Relaxed structures: Y2O3

In Y2O3, a fraction x of the Y atoms was replaced by Ga. Every composition used one cell of 10 atoms with 4 of these sites, and the atoms and the lattice relaxed.

Y3GaO6 (R3), relaxed in PBEsol (VASP):
{"group": "R3", "cell": {"a": 5.572, "c": 14.438}, "sites": [["Ga", "3a", 0, 0, 0.8519], ["O", "9b", 0.0487, 0.3383, 0.9165], ["O", "9b", 0.0616, 0.6831, 0.4223], ["Y", "3a", 0, 0, 0.1379], ["Y", "3a", 0, 0, 0.3584], ["Y", "3a", 0, 0, 0.6354]]}

YGaO3 (R3c), relaxed in PBEsol (VASP):
{"group": "R3c", "cell": {"a": 5.399, "c": 13.351}, "sites": [["Ga", "6a", 0, 0, 0.3538], ["O", "18b", 0.077, 0.3472, 0.9241], ["Y", "6a", 0, 0, 0.1238]]}

YGaO3 (R3c), relaxed in LDA (CP2K):
{"group": "R3c", "cell": {"a": 5.365, "c": 13.192}, "sites": [["Ga", "6a", 0, 0, 0.3541], ["O", "18b", 0.0769, 0.3479, 0.9243], ["Y", "6a", 0, 0, 0.1229]]}

YGa3O6 (R3), relaxed in PBEsol (VASP):
{"group": "R3", "cell": {"a": 5.195, "c": 13.709}, "sites": [["Ga", "3a", 0, 0, 0.3508], ["Ga", "3a", 0, 0, 0.6472], ["Ga", "3a", 0, 0, 0.8578], ["O", "9b", 0.0253, 0.348, 0.9219], ["O", "9b", 0.0779, 0.7194, 0.4166], ["Y", "3a", 0, 0, 0.1287]]}

Ga2O3 (R-3c), relaxed in LDA (CP2K):
{"group": "R-3c", "cell": {"a": 4.982, "c": 13.357}, "sites": [["Ga", "12c", 0, 0, 0.1439], ["O", "18e", 0, 0.3019, 0.25]]}
